Relaxed structures: CdZnSSe

Films of CdZnSSe with (11-20) faces were cut to different thicknesses. Each has the bulk's composition, and bare surfaces. Indices refer to the conventional cell of the ordered crystal (R3m). The in-plane lattice was held at the bulk's, and all atoms relaxed.

The (11-20) surface of CdZnSSe (R3m), 4.1 Å film, relaxed in PBEsol (VASP):
8
Lattice="7.0317 0.0001 0 -2.3343 6.6176 0 0 0 15.0259" pbc="T T F"
S 5.578 0.889 6.287
Se 1.103 4.314 6.341
Cd -1.025 3.139 7.207
Zn 1.398 6.547 7.168
Cd -2.193 6.448 7.819
Zn 2.565 3.239 7.858
Se 2.27 1.005 8.685
S 4.411 4.198 8.739

The (11-20) surface of CdZnSSe (R3m), 6.1 Å film, relaxed in PBEsol (VASP):
12
Lattice="7.0317 0.0001 0 -2.3343 6.6176 0 0 0 17.0518" pbc="T T F"
S 5.719 0.78 6.33
Se 1.272 4.204 6.38
Cd -1.024 3.162 6.847
Zn 1.417 6.512 6.952
Cd 6.797 0.09 8.526
Se 2.275 0.98 8.526
Zn 2.225 3.486 8.526
S 4.461 4.179 8.526
Zn 1.417 6.512 10.1
Cd -1.024 3.162 10.205
S 5.719 0.78 10.722
Se 1.272 4.204 10.671

The (11-20) surface of CdZnSSe (R3m), 8.1 Å film, relaxed in PBEsol (VASP):
16
Lattice="7.0317 0.0001 0 -2.3343 6.6176 0 0 0 19.0777" pbc="T T F"
S 5.695 0.799 6.259
Se 1.273 4.204 6.371
Cd -0.977 3.124 6.985
Zn 1.456 6.493 7.026
Cd 6.888 0.033 8.315
Zn 2.307 3.418 8.414
Se 2.325 0.941 8.592
S 4.506 4.15 8.625
S 5.673 0.841 10.453
Se 1.158 4.25 10.486
Zn 3.474 0.11 10.664
Cd 5.72 3.341 10.763
Zn 2.623 3.184 12.052
Cd -2.144 6.433 12.092
Se 2.44 0.895 12.707
S 4.527 4.108 12.818
